Relaxed structures from a DFT study of interstitial As in MgO (Fm-3m)

They can include metastable forms and reference structures, such as a clean host or a free molecule. Learned potentials proposed many of the starting structures, and made any amorphous part.

A periodic cell (AsMg39O39, charge -3), relaxed in r2SCAN:
79
Lattice="-6.306 4.204 6.306 -6.306 -6.306 4.204 6.306 4.204 6.306" pbc="T T T"
O -2.008 -2.075 2.113
Mg -2.056 -0.035 2.067
O 0.037 -0.039 2.137
O -4.191 -2.194 4.16
Mg -2.088 -2.182 4.163
Mg -4.17 -0.177 4.156
O -2.018 -0.12 4.188
Mg 0.01 -0.093 4.199
Mg -1.937 2.042 4.193
O 0.045 2.042 4.185
Mg 2.091 2.053 4.167
As -4.239 2.167 4.238
Mg -4.2 -4.335 4.25
O -2.197 -2.172 6.191
Mg -6.233 -0.004 6.238
O 2.101 2.1 6.187
Mg -6.303 -4.264 6.29
O -4.2 -4.235 6.324
Mg -4.217 -2.166 6.266
O -6.252 -2.11 6.327
Mg -2.101 -0.074 6.269
O 0.022 -0.073 6.266
Mg 0.055 2.024 6.32
Mg -2.072 4.109 6.304
O 0.03 4.135 6.273
Mg 2.111 4.121 6.278
O 4.175 4.147 6.278
O -4.177 -0.119 6.373
O -6.382 2.047 6.397
O -1.947 1.996 6.381
Mg -4.117 2.069 6.533
O -3.95 4.004 6.704
Mg -8.242 0.02 8.334
O 2.125 4.064 8.312
O -4.227 -2.156 8.393
Mg -2.243 -2.167 8.37
O -8.235 -2.058 8.363
Mg -6.258 -2.124 8.38
Mg -4.195 -0.064 8.414
Mg -0.097 -0.134 8.367
O -6.24 -0.02 8.413
O -2.144 -0.047 8.396
O 0.051 2.006 8.39
Mg 2.154 2.019 8.354
Mg -6.282 2.101 8.408
Mg -2.042 2.05 8.425
Mg 0.044 4.141 8.396
O -4.186 1.988 8.502
O -2 4.139 8.469
Mg -4.175 4.162 8.515
Mg -0.234 6.259 10.426
O -8.391 -0.06 10.461
Mg -6.315 -0.071 10.471
O -4.194 -0.087 10.474
Mg -2.086 -0.066 10.505
O -6.28 2.024 10.497
Mg -4.188 2.04 10.488
Mg 0.007 2.034 10.489
O -2.133 2.066 10.473
Mg -2.066 4.114 10.483
O -0.009 4.061 10.464
O -4.21 4.158 10.481
O -2.211 6.174 10.474
O -0.202 0.154 10.717
O -6.369 -0.103 12.458
Mg -4.184 -0.067 12.452
O -4.155 2.14 12.458
Mg -2.02 2.052 12.55
O -1.954 4.149 12.475
Mg -4.148 4.206 12.47
Mg -8.419 -0.067 12.552
O -2.069 -0.06 12.582
Mg -6.308 1.998 12.595
Mg -2.104 6.25 12.62
O -3.757 4.416 14.283
O -6.744 1.873 14.457
Mg -3.945 2.398 14.48
O -5.139 3.147 15.599
Mg -6.16 1.989 16.63

A periodic cell (AsMg39O39, charge -1), relaxed in r2SCAN:
79
Lattice="-6.306 4.204 6.306 -6.306 -6.306 4.204 6.306 4.204 6.306" pbc="T T T"
O -0.009 -0.065 2.004
O -2.08 -2.113 2.065
Mg -2.129 -0.012 2.067
O -2.302 -0.169 4.043
As 0.198 2.298 4
Mg -2.274 2.139 4.148
Mg -4.166 -4.186 4.161
O -4.238 -2.129 4.167
Mg -2.131 -2.11 4.183
Mg 0.066 -0.158 4.164
Mg -4.236 -0.024 4.171
O -4.236 2.12 4.172
Mg 2.424 2.058 4.238
O -0.818 1.287 5.037
Mg -6.377 -4.278 5.976
O -4.088 -4.175 6.197
O -6.288 -1.991 6.184
Mg -6.281 0.039 6.245
Mg -2.011 0.106 6.196
Mg -4.193 -2.084 6.289
O -2.066 -2.083 6.271
O -4.199 0.042 6.269
O -6.288 2.1 6.276
Mg -4.231 2.143 6.326
O 2.197 2.108 6.352
O 0.166 -0.194 6.478
Mg 0.068 2.179 6.458
O -2.303 2.269 6.48
Mg -2.048 -2.03 8.348
Mg -4.144 0.061 8.344
O 2.066 4.22 8.34
O -8.471 -2.004 8.396
O -4.082 -1.978 8.365
Mg 0.03 -0.002 8.397
Mg -8.435 0.054 8.377
O -6.298 0.107 8.377
O -2.066 0.053 8.367
Mg -6.299 2.113 8.382
O -4.236 2.133 8.442
Mg -2.127 2.15 8.413
O 0.013 2.145 8.414
Mg 2.137 2.126 8.406
Mg -4.196 4.25 8.399
O -2.082 4.264 8.431
Mg 0.002 4.261 8.394
Mg -6.364 -1.782 8.45
Mg -4.196 -2.092 10.441
Mg -2.136 0.003 10.428
O -0.009 0 10.395
Mg -8.43 -2.074 10.512
O -2.083 -2.093 10.465
O -10.545 -2.047 10.489
O -8.37 0.027 10.47
O -4.205 0.019 10.455
Mg -6.287 0.058 10.515
O -6.292 2.087 10.504
Mg -4.164 2.093 10.507
O -2.071 2.097 10.479
Mg 0.015 2.133 10.457
O -4.104 4.143 10.511
Mg -2.047 4.177 10.496
O 0.015 4.234 10.463
O -1.987 6.322 10.499
Mg 0.033 6.32 10.485
O -6.311 -1.997 10.551
O -2.166 -0.016 12.492
Mg -8.363 0.032 12.56
O -6.284 0.035 12.593
Mg -4.205 -0.004 12.553
Mg -6.271 2.085 12.633
O -4.149 2.066 12.592
Mg -2.06 2.091 12.6
Mg -4.173 4.188 12.614
O -2.071 4.218 12.585
Mg -2.048 6.319 12.625
O -6.287 2.071 14.729
Mg -4.214 2.145 14.691
O -4.171 4.236 14.723
Mg -6.3 2.067 16.757

A periodic cell (AsMg39O39, charge +1), relaxed in r2SCAN:
79
Lattice="-6.306 4.204 6.306 -6.306 -6.306 4.204 6.306 4.204 6.306" pbc="T T T"
O -0.097 -0.215 1.989
O -2.088 -2.111 2.114
Mg -2.119 0.003 2.094
As 0.609 1.527 2.691
Mg -4.172 -4.196 4.168
O -4.171 -2.068 4.171
Mg -2.083 -2.109 4.202
Mg -4.15 0.036 4.198
O -2.046 0.012 4.198
O -4.19 2.113 4.222
Mg -2.125 2.123 4.206
Mg 0.045 -0.162 4.354
Mg 2.302 2.07 4.351
O -0.114 2.226 4.417
Mg -6.993 -3.498 5.591
O -3.947 -4.082 6.182
Mg -4.175 -2.067 6.28
O -2.048 -2.079 6.29
O -6.293 -1.908 6.279
O -4.173 0.014 6.287
Mg -2.09 0.012 6.292
O 0.029 0.001 6.329
Mg -6.275 0.062 6.295
O -6.265 2.099 6.299
Mg -4.178 2.101 6.314
O -2.102 2.11 6.332
O 2.134 2.101 6.329
Mg 2.085 4.186 6.3
Mg 0.003 2.125 6.364
O -4.179 4.205 6.356
O -8.42 -2.072 8.409
Mg -6.301 -2.063 8.395
O -4.188 -2.143 8.387
Mg -2.072 -2.123 8.36
Mg -8.385 0.026 8.433
O -6.284 0.001 8.403
Mg -4.215 -0.024 8.358
O -2.108 -0.02 8.353
Mg 0.026 -0.014 8.358
Mg -6.28 2.03 8.417
O -4.146 2.053 8.445
Mg -2.045 2.056 8.402
O 0.035 2.121 8.368
Mg 2.157 2.104 8.389
Mg -4.01 4.044 8.449
O -2.029 4.166 8.438
Mg 0.036 4.24 8.373
O 2.11 4.199 8.401
Mg -2.264 -0.118 10.322
O 0.023 -0.001 10.317
Mg 0.139 2.283 10.331
Mg -8.376 -2.1 10.502
O -6.29 -2.08 10.516
O -2.113 -2.11 10.473
O -8.361 -0.005 10.494
Mg -6.29 -0.007 10.496
O -4.231 -0.023 10.473
Mg -4.169 2.042 10.549
O -6.271 2.065 10.527
Mg -2.015 4.194 10.546
O 0.044 4.254 10.475
O -2.028 6.298 10.52
Mg 0.04 6.314 10.519
O -1.959 1.976 10.604
O -4.022 4.053 10.632
Mg -8.299 0.003 12.596
O -6.276 0.003 12.609
Mg -4.24 -0.002 12.619
O -2.273 0.006 12.595
Mg -6.287 2.078 12.64
O -4.236 2.104 12.65
O -2.073 4.264 12.642
Mg -2.265 2.291 12.714
Mg -4.186 4.221 12.653
Mg -2.036 6.325 12.651
O -6.288 2.086 14.71
O -4.174 4.205 14.71
Mg -4.209 2.102 14.755
Mg -6.289 2.104 16.786

A periodic cell (AsMg39O39, charge +3), relaxed in r2SCAN:
79
Lattice="-6.306 4.204 6.306 -6.306 -6.306 4.204 6.306 4.204 6.306" pbc="T T T"
O -2.093 -2.163 2.077
O 0.029 -0.172 2.107
Mg -0.879 1.206 3.002
Mg -3.995 -4.184 4.034
O -2.002 0.085 4.13
O -4.141 -2.063 4.177
Mg -2.032 -2.096 4.176
Mg -4.178 0.049 4.173
O -4.238 2.142 4.234
Mg 2.136 2.12 4.279
Mg 0.215 -0.231 4.42
O 0.033 2.117 4.366
Mg -2.313 2.295 4.432
As -5.905 -3.83 5.937
O -4.146 -4.049 6.161
O -6.128 -2.072 6.156
O -2.024 -2.059 6.284
Mg -3.993 -1.917 6.283
O 0.047 -0.007 6.342
Mg -6.259 0.069 6.272
O -4.141 0.052 6.278
Mg -2.034 0.054 6.321
O -6.293 2.095 6.301
O 2.152 2.111 6.314
Mg -6.278 4.126 6.311
Mg -4.221 2.115 6.355
O -2.106 2.139 6.361
Mg 0.026 2.122 6.353
Mg 3.998 3.972 8.225
O -8.376 -2.076 8.39
O -4.184 -2.105 8.357
Mg -2.064 -2.085 8.412
Mg -8.337 -0.012 8.361
O -6.263 -0.038 8.359
Mg -4.172 0.005 8.401
O -2.053 0.006 8.43
Mg 0.025 0.008 8.351
Mg -6.282 2.031 8.413
O -4.174 2.08 8.422
Mg -2.089 2.104 8.414
O 0.015 2.113 8.381
Mg 2.096 2.073 8.379
Mg -4.173 4.122 8.409
O -2.102 4.242 8.415
Mg 0.011 4.245 8.378
O 2.071 4.185 8.389
Mg -6.275 -2.093 8.478
Mg 0.032 2.283 10.342
O -10.494 -2.053 10.526
O -6.29 -2.084 10.518
Mg -4.221 -2.092 10.472
O -2.066 -2.087 10.491
O -8.335 0.012 10.495
Mg -6.265 -0.002 10.503
O -4.194 -0.015 10.49
Mg -2.159 0.001 10.502
O 0.177 0.152 10.484
O -6.258 2.047 10.525
Mg -4.148 2.051 10.504
O -2.04 2.089 10.517
O -4.153 4.221 10.494
Mg -2.078 4.223 10.492
O 0.027 4.25 10.49
O -2.1 6.327 10.48
Mg 0.011 6.321 10.511
Mg -8.37 -2.06 10.56
Mg -8.304 0.029 12.604
O -6.28 0.012 12.622
Mg -4.243 0.002 12.608
O -2.249 0.01 12.607
O -4.202 2.121 12.603
Mg -2.164 2.105 12.595
Mg -4.132 4.213 12.632
O -2.043 4.172 12.581
Mg -2.067 6.264 12.566
Mg -6.271 2.07 12.658
Mg -4.231 2.14 14.705
O -4.168 4.206 14.679
O -6.288 2.133 14.753

A periodic cell (AsMg39O39, charge +5), relaxed in r2SCAN:
79
Lattice="-6.306 4.204 6.306 -6.306 -6.306 4.204 6.306 4.204 6.306" pbc="T T T"
O -2.053 -2.119 2.073
O 0.08 0.262 2.068
Mg -1.153 0.932 3.298
O 0.087 2.158 3.941
Mg -4.073 -4.182 4.104
O -4.199 -2.111 4.201
Mg -2.075 -2.117 4.205
Mg -4.212 0.016 4.203
O -4.217 2.15 4.175
Mg 2.222 2.132 4.237
O -2.187 -0.083 4.289
Mg 0.413 -0.291 4.461
Mg -2.383 2.47 4.492
As -6.105 -4.037 6.141
O -8.127 -4.164 6.256
O -4.346 -4.156 6.254
O -6.236 -2.278 6.255
O -2.058 -2.105 6.298
Mg -4.071 -1.982 6.281
O -4.199 0.036 6.307
Mg -2.076 0.022 6.323
O 0.059 0.043 6.291
Mg -6.261 0.102 6.292
O -2.057 2.142 6.33
O 2.133 2.123 6.286
O -6.283 2.15 6.326
Mg -4.228 2.117 6.364
Mg 0.04 2.133 6.397
Mg 3.937 3.929 8.051
Mg 0.019 0.021 8.314
O -4.19 -2.104 8.353
Mg -2.067 -2.085 8.371
O -8.371 -2.014 8.377
Mg -6.268 -2.021 8.435
Mg -8.351 0.022 8.395
O -6.262 -0.014 8.375
Mg -4.166 0.007 8.386
O -2.048 0.023 8.393
Mg -6.268 2.002 8.406
O -4.191 2.129 8.418
Mg -2.065 2.118 8.406
O 0.025 2.101 8.417
Mg 2.08 2.071 8.414
Mg -4.085 4.163 8.389
O -2.064 4.247 8.406
Mg 0.025 4.231 8.394
O 2.094 4.228 8.379
Mg -4.24 -2.083 10.416
O -2.057 -2.083 10.422
Mg -2.113 0.005 10.417
Mg 0.036 2.209 10.419
O -10.476 -2.067 10.504
O -6.289 -2.114 10.474
O -8.367 0.029 10.522
Mg -6.265 0.006 10.498
O -4.149 -0.016 10.513
Mg -4.082 2.029 10.487
O -6.247 2.077 10.476
O -2.026 2.083 10.511
O -4.069 4.229 10.49
Mg -2.03 4.217 10.486
O 0.039 4.226 10.524
O -2.061 6.324 10.466
Mg 0.024 6.326 10.493
Mg -8.358 -2.009 10.573
O 0.071 0.033 10.685
Mg -2.048 6.262 12.52
Mg -8.28 0.026 12.61
O -6.274 0.008 12.597
Mg -4.279 0.013 12.59
Mg -6.286 2.059 12.645
O -4.163 2.108 12.585
Mg -2.117 2.182 12.581
O -2.019 4.207 12.597
Mg -4.079 4.238 12.656
O -6.278 2.159 14.707
Mg -4.244 2.192 14.684
O -4.191 4.23 14.704
Mg -6.26 2.064 16.732

A periodic cell (AsMg39O39, charge -2, atomic moments summing to 0.9 μB), relaxed in r2SCAN:
79
Lattice="-6.306 4.204 6.306 -6.306 -6.306 4.204 6.306 4.204 6.306" pbc="T T T"
O -2.038 -2.149 2.142
Mg -2.105 -0.079 2.087
O 0.017 -0.061 2.125
Mg -4.197 -0.2 4.125
Mg -2.072 -2.184 4.199
O -2.029 -0.133 4.191
Mg -0.011 -0.102 4.173
O 0.052 2.019 4.19
Mg 2.114 2.046 4.177
Mg -1.92 2.057 4.188
As -4.216 2.156 4.209
O -4.162 -2.183 4.258
Mg -4.17 -4.269 4.407
Mg -6.22 -0.051 6.208
Mg -2.137 -0.049 6.247
O 2.082 2.035 6.205
Mg -6.327 -4.274 6.307
O -6.252 -2.184 6.309
Mg -4.193 -2.156 6.32
O -2.113 -2.175 6.287
O -0.009 -0.067 6.267
Mg 0.027 2.042 6.32
Mg -2.098 4.113 6.279
O 0.034 4.137 6.287
Mg 2.118 4.074 6.295
O 4.173 4.107 6.292
O -4.188 -4.243 6.361
O -4.185 -0.122 6.375
O -2.006 2.029 6.38
O -6.369 2.056 6.392
Mg -4.199 2.068 6.488
O -4.167 4.204 6.475
Mg -0.234 -0.077 8.347
O 2.123 4.006 8.319
Mg -6.235 -2.161 8.39
O -4.196 -2.178 8.408
Mg -2.16 -2.176 8.405
O -8.219 -2.097 8.41
Mg -8.136 -0.057 8.434
Mg -4.193 -0.08 8.413
O -2.182 -0.053 8.4
O -6.201 -0.044 8.419
Mg 2.111 1.811 8.391
O -4.196 2.042 8.444
O -0.036 2.036 8.38
Mg -6.305 2.076 8.413
Mg -2.084 2.059 8.41
O -2.088 4.146 8.399
Mg 0.048 4.119 8.392
Mg -4.197 4.16 8.435
O 1.469 -0.062 9.012
O -0.001 4.036 10.428
O -4.204 4.146 10.419
Mg -2.049 4.091 10.445
O -8.392 -0.067 10.496
Mg -6.29 -0.082 10.504
O -4.196 -0.094 10.467
Mg -2.112 -0.086 10.527
O -6.281 2.015 10.492
Mg -4.19 2.027 10.456
O -2.115 2.009 10.459
Mg 0.01 1.963 10.488
O -2.149 6.225 10.47
Mg -0.192 6.263 10.516
O -0.151 -0.078 10.654
Mg -4.185 -0.06 12.434
O -4.21 2.106 12.433
Mg -4.255 4.139 12.351
O -1.874 4.128 12.389
O -6.375 -0.082 12.51
Mg -8.392 -0.072 12.587
O -2.06 -0.067 12.566
Mg -6.29 2.006 12.625
Mg -2.086 2.082 12.603
Mg 0.025 8.368 12.568
Mg -2.121 6.161 12.655
O -3.49 4.209 14.001
O -6.5 2.091 14.678
Mg -4.141 2.418 14.66

A periodic cell (AsMg39O39, atomic moments summing to 0.7 μB), relaxed in r2SCAN:
79
Lattice="-6.306 4.204 6.306 -6.306 -6.306 4.204 6.306 4.204 6.306" pbc="T T T"
O -0.02 -0.061 2.009
O -2.093 -2.108 2.075
Mg -2.137 -0.022 2.075
As 0.23 2.322 3.847
O -2.241 -0.129 4.099
Mg -4.167 -4.193 4.155
O -4.224 -2.128 4.175
Mg -2.131 -2.12 4.193
Mg -0.014 -0.194 4.2
Mg -4.227 -0.03 4.185
O -4.249 2.113 4.172
Mg -2.311 2.094 4.175
Mg 2.456 2.13 4.276
O -0.694 1.433 4.987
Mg -6.446 -4.347 5.887
O -4.115 -4.181 6.231
O -6.289 -2.011 6.225
Mg -2.025 0.097 6.231
Mg -4.186 -2.083 6.293
O -2.075 -2.098 6.278
Mg -6.284 0.041 6.25
O -4.201 0.034 6.276
O -6.291 2.1 6.279
Mg -4.238 2.135 6.331
O 2.166 2.123 6.32
O 0.106 -0.179 6.428
O -2.29 2.216 6.447
Mg 0.09 2.209 6.489
O -8.401 -2.075 8.395
O -4.073 -1.965 8.39
Mg -2.038 -2.021 8.352
Mg -8.426 0.04 8.376
Mg 0.024 -0.005 8.375
O -6.299 0.122 8.381
Mg -4.14 0.077 8.351
O -2.069 0.058 8.367
Mg -6.3 2.117 8.384
O -4.231 2.144 8.444
Mg -2.125 2.15 8.41
O 0.02 2.141 8.421
Mg 2.137 2.116 8.41
Mg -4.203 4.247 8.403
O 2.081 4.213 8.361
O -2.083 4.25 8.423
Mg 0.008 4.253 8.408
Mg -6.281 -1.745 8.479
Mg -2.154 0.016 10.412
O -0.007 0.002 10.355
O -10.54 -2.056 10.485
Mg -8.433 -2.094 10.511
Mg -4.17 -2.063 10.471
O -2.079 -2.09 10.472
O -6.297 -2.031 10.523
O -8.379 0.007 10.471
O -4.21 0.027 10.464
Mg -6.292 0.056 10.522
O -6.299 2.072 10.505
Mg -4.178 2.109 10.508
O -2.083 2.11 10.487
Mg 0.017 2.134 10.463
O -4.172 4.217 10.511
Mg -2.056 4.186 10.497
O 0.015 4.222 10.475
O -1.978 6.32 10.503
Mg 0.03 6.311 10.483
O -2.166 -0.018 12.504
Mg -8.366 0.02 12.565
O -6.285 0.015 12.588
Mg -4.21 0.003 12.557
Mg -6.281 2.071 12.631
O -4.157 2.08 12.594
Mg -2.065 2.098 12.598
Mg -4.192 4.188 12.606
O -2.082 4.22 12.586
Mg -2.042 6.317 12.635
O -6.282 2.074 14.709
Mg -4.206 2.133 14.688
O -4.17 4.221 14.699
Mg -6.298 2.047 16.73

A periodic cell (AsMg39O39, charge +2, atomic moments summing to 0.8 μB), relaxed in r2SCAN:
79
Lattice="-6.306 4.204 6.306 -6.306 -6.306 4.204 6.306 4.204 6.306" pbc="T T T"
O -2.071 -2.096 2.117
O -0.003 -0.162 2.086
Mg -2.131 -0.003 2.106
As 0.531 1.608 2.595
Mg -4.167 -4.203 4.156
O -4.16 -2.089 4.191
Mg -2.078 -2.118 4.209
Mg -4.146 0.043 4.202
O -2.042 0.01 4.201
O -4.186 2.118 4.222
Mg -2.127 2.116 4.21
Mg 0.016 -0.169 4.358
O -0.01 2.131 4.359
Mg 2.307 2.103 4.358
Mg -7.082 -3.408 5.506
O -4 -4.174 6.274
O -2.064 -2.103 6.295
Mg -4.163 -2.049 6.288
O -6.275 -1.928 6.299
O -4.168 0.019 6.29
Mg -2.087 0.003 6.301
O 0.024 -0.002 6.328
Mg -6.274 0.057 6.297
O -6.268 2.108 6.321
Mg -4.177 2.099 6.308
O -2.084 2.104 6.309
O 2.137 2.102 6.33
Mg -2.067 4.199 6.298
Mg 2.08 4.18 6.313
O 4.211 4.19 6.297
Mg 0.012 2.116 6.367
O -4.181 4.208 6.358
O -8.401 -2.088 8.413
Mg -6.291 -2.053 8.405
O -4.184 -2.143 8.392
Mg -2.062 -2.127 8.363
Mg -8.382 0.032 8.442
O -6.289 0.002 8.406
Mg -4.218 -0.02 8.357
O -2.104 -0.025 8.358
Mg 0.031 -0.018 8.363
Mg -6.277 2.027 8.424
O -4.139 2.054 8.444
Mg -2.039 2.051 8.39
O 0.038 2.116 8.376
Mg 2.164 2.099 8.389
Mg -4.001 4.031 8.415
O -2.027 4.16 8.438
Mg 0.039 4.242 8.37
O 2.111 4.192 8.409
Mg -2.285 -0.146 10.304
O 0.03 -0.013 10.341
Mg 0.173 2.305 10.318
O -6.292 -2.097 10.5
O -8.379 -0.012 10.513
Mg -6.292 -0.008 10.502
O -4.231 -0.027 10.477
O -6.274 2.064 10.526
Mg -4.183 2.051 10.54
O -4.12 4.148 10.544
Mg -2.026 4.209 10.536
O 0.045 4.252 10.485
O -2.029 6.301 10.522
Mg 0.045 6.31 10.52
O -1.971 1.99 10.607
Mg -8.296 -0.007 12.604
O -6.275 -0.001 12.607
Mg -4.235 -0.003 12.619
O -2.253 -0.004 12.613
Mg -6.284 2.074 12.638
O -4.227 2.124 12.627
Mg -4.204 4.234 12.642
O -2.094 4.259 12.624
Mg -2.281 2.31 12.744
Mg -2.037 6.319 12.651
O -6.286 2.085 14.708
O -4.164 4.2 14.705
Mg -4.214 2.099 14.755
Mg -6.285 2.091 16.774

A periodic cell (AsMg39O39, charge +4, atomic moments summing to 0.9 μB), relaxed in r2SCAN:
79
Lattice="-6.306 4.204 6.306 -6.306 -6.306 4.204 6.306 4.204 6.306" pbc="T T T"
O -2.08 -2.152 2.078
O 0.059 -0.059 2.085
Mg -0.975 1.118 3.094
Mg -4.01 -4.188 4.05
O -4.167 -2.088 4.196
Mg -2.042 -2.099 4.183
Mg -4.185 0.04 4.18
O -2.049 0.043 4.168
O -4.232 2.145 4.216
O 0.06 2.143 4.254
Mg 2.171 2.123 4.276
Mg 0.275 -0.253 4.434
Mg -2.338 2.352 4.455
As -5.96 -3.887 5.994
O -4.229 -4.099 6.206
O -6.179 -2.155 6.201
O -2.035 -2.076 6.285
Mg -4.009 -1.931 6.287
O -4.16 0.044 6.282
Mg -2.043 0.046 6.316
O 0.05 0.011 6.323
Mg -6.262 0.092 6.281
O -6.29 2.114 6.308
Mg 0.032 2.127 6.347
O 2.146 2.115 6.308
Mg -6.274 4.132 6.277
Mg -4.223 2.117 6.357
O -2.088 2.141 6.352
Mg 3.973 3.95 8.17
Mg 0.02 0.01 8.326
O -8.375 -2.056 8.387
O -4.186 -2.104 8.351
Mg -2.064 -2.085 8.399
Mg -8.339 0 8.372
O -6.263 -0.026 8.361
Mg -4.171 0.008 8.395
O -2.05 0.01 8.417
Mg -6.275 2.04 8.41
O -4.177 2.092 8.418
Mg -2.078 2.107 8.409
O 0.021 2.102 8.389
Mg 2.088 2.07 8.387
Mg -4.136 4.124 8.404
O -2.089 4.246 8.412
Mg 0.019 4.241 8.381
O 2.077 4.198 8.388
Mg -6.274 -2.06 8.475
Mg 0.03 2.268 10.356
O -10.488 -2.054 10.521
O -6.288 -2.093 10.506
Mg -4.226 -2.088 10.454
O -2.065 -2.087 10.471
O -8.345 0.019 10.511
Mg -6.261 0.003 10.503
O -4.182 -0.015 10.495
Mg -2.155 0.001 10.469
Mg -4.128 2.047 10.497
O -6.254 2.056 10.506
O -2.033 2.087 10.514
O -4.129 4.224 10.493
Mg -2.063 4.22 10.49
O 0.033 4.239 10.507
O -2.088 6.326 10.473
Mg 0.018 6.321 10.504
Mg -8.365 -2.044 10.564
O 0.129 0.099 10.569
Mg -8.278 0.026 12.608
O -6.267 0.01 12.615
Mg -4.236 0.008 12.601
O -2.147 0.034 12.58
O -4.192 2.12 12.597
Mg -2.161 2.136 12.591
Mg -4.119 4.221 12.639
O -2.035 4.183 12.586
Mg -2.062 6.263 12.553
Mg -6.271 2.065 12.654
O -6.286 2.144 14.74
Mg -4.235 2.155 14.699
O -4.182 4.214 14.691

A periodic cell (AsMg80O80, charge -3), relaxed in r2SCAN:
161
Lattice="-4.204 8.408 8.408 -8.408 8.408 -4.204 -4.204 -8.408 8.408" pbc="T T T"
O -4.2 4.205 -2.086
Mg -8.436 6.326 -2.08
O -6.304 6.236 -1.967
O -8.429 8.403 -2.016
O -4.212 2.102 -0.003
Mg -2.15 2.088 0.033
Mg -8.415 4.177 0.003
O -6.282 4.193 0.014
Mg -4.202 4.21 0.002
O -8.423 6.306 0.011
Mg -6.317 6.28 0.03
Mg -8.436 8.402 0.018
O -10.05 2.38 1.643
Mg -6.255 0.023 2.109
O -4.211 -0.005 2.114
Mg -2.089 0.007 2.075
O -6.236 2.13 2.106
Mg -4.203 2.11 2.124
Mg -8.246 2.174 2.073
Mg -10.487 4.168 2.077
Mg -6.27 4.228 2.109
O -4.2 4.201 2.088
O -8.303 4.284 2.109
O -10.515 6.29 2.097
Mg -8.41 6.301 2.089
O -6.316 6.32 2.072
Mg -10.521 8.398 2.096
O -8.443 8.404 2.08
Mg -6.313 8.405 2.098
O -10.517 10.491 2.104
Mg -8.393 10.503 2.1
Mg -10.512 12.517 2.105
O -2.186 2.074 2.17
O -11.443 1.179 3.027
O -2.103 4.139 4.14
O -4.302 6.273 4.068
O -6.426 8.411 4.107
Mg -6.266 -2.113 4.247
O -4.206 -2.101 4.22
Mg -2.111 -2.1 4.191
Mg -8.4 -0.031 4.23
O -6.275 -0.001 4.229
Mg -4.203 -0.002 4.212
O -2.126 -0.009 4.223
O -8.372 2.102 4.23
Mg -6.3 2.098 4.226
O -4.221 2.09 4.229
Mg -2.124 2.091 4.203
O -10.503 4.178 4.208
Mg -8.416 4.179 4.191
O -6.317 4.191 4.201
Mg -4.196 4.223 4.213
O -12.59 6.29 4.2
Mg -10.507 6.271 4.188
O -8.436 6.297 4.186
Mg -6.349 6.315 4.166
Mg -12.594 8.4 4.195
O -10.51 8.399 4.181
Mg -8.44 8.403 4.168
O -12.6 10.504 4.191
Mg -10.501 10.51 4.209
O -8.416 10.505 4.186
Mg -12.592 12.673 4.18
Mg -10.499 2.017 4.344
O -10.5 12.546 4.287
O -10.29 -0.125 4.647
Mg -4.457 6.334 6.246
Mg -6.31 -4.213 6.319
O -4.205 -4.228 6.298
O -6.26 -2.109 6.344
Mg -4.19 -2.134 6.317
Mg -6.291 -0.008 6.328
O -4.197 -0.009 6.316
Mg -8.408 2.067 6.327
O -6.313 2.084 6.325
Mg -4.226 2.099 6.313
O -4.296 4.135 6.302
Mg -10.528 4.184 6.317
O -8.436 4.171 6.309
Mg -6.348 4.174 6.301
O -6.445 6.227 6.292
Mg -12.572 6.3 6.288
O -10.484 6.296 6.275
Mg -8.442 6.269 6.288
O -12.569 8.402 6.252
Mg -10.5 8.403 6.288
O -8.46 8.4 6.282
Mg -6.472 8.406 6.289
Mg -12.567 10.526 6.256
O -10.468 10.491 6.277
Mg -8.419 10.53 6.287
O -12.612 12.62 6.296
Mg -10.51 12.59 6.338
Mg -8.373 -2.09 6.354
O -8.313 -0.003 6.432
Mg -12.654 2.092 6.367
O -10.509 2.12 6.401
O -12.605 4.252 6.362
Mg -10.517 -0.004 6.474
O -12.451 10.513 8.248
O -12.505 6.332 8.328
O -6.36 -4.158 8.409
Mg -4.214 -4.239 8.423
O -8.402 -2.094 8.43
Mg -6.29 -2.11 8.412
Mg -8.38 0.003 8.441
O -6.267 0.001 8.422
O -12.622 2.095 8.435
Mg -10.514 2.121 8.437
O -8.402 2.104 8.427
Mg -6.293 2.12 8.398
Mg -12.623 4.235 8.429
O -10.493 4.209 8.424
Mg -8.411 4.198 8.406
O -6.329 4.206 8.4
Mg -10.482 6.303 8.385
O -8.425 6.296 8.407
Mg -6.335 6.333 8.415
Mg -12.553 8.43 8.36
O -10.458 8.4 8.387
Mg -8.418 8.404 8.413
O -6.39 8.405 8.407
Mg -10.465 10.509 8.378
O -10.511 0.001 8.465
O -4.32 6.314 8.511
O -4.478 -6.126 8.692
Mg -14.482 8.801 10.286
O -6.29 2.14 10.437
Mg -6.294 -4.242 10.49
Mg -8.42 -2.103 10.482
O -6.289 -2.095 10.463
O -8.4 0.006 10.492
Mg -6.278 0.028 10.464
O -10.497 2.09 10.501
Mg -8.405 2.099 10.504
O -12.528 4.139 10.511
Mg -10.485 4.184 10.521
O -8.411 4.204 10.498
Mg -6.298 4.243 10.467
Mg -12.437 6.33 10.515
O -10.451 6.304 10.518
Mg -8.402 6.304 10.519
O -6.347 6.33 10.516
O -12.437 8.516 10.48
As -14.753 6.462 10.553
Mg -6.295 -2.087 12.443
O -6.257 0.11 12.441
Mg -6.263 2.177 12.449
O -6.319 4.288 12.502
Mg -16.672 8.391 12.452
Mg -8.415 -0.033 12.609
Mg -10.523 2.082 12.597
O -8.422 2.106 12.569
Mg -12.612 4.225 12.606
O -10.484 4.188 12.617
Mg -8.392 4.186 12.614
O -12.469 6.274 12.719
Mg -14.657 6.342 12.865
O -8.85 -0.134 14.492
Mg -8.54 2.025 14.683
O -10.59 2.127 14.7
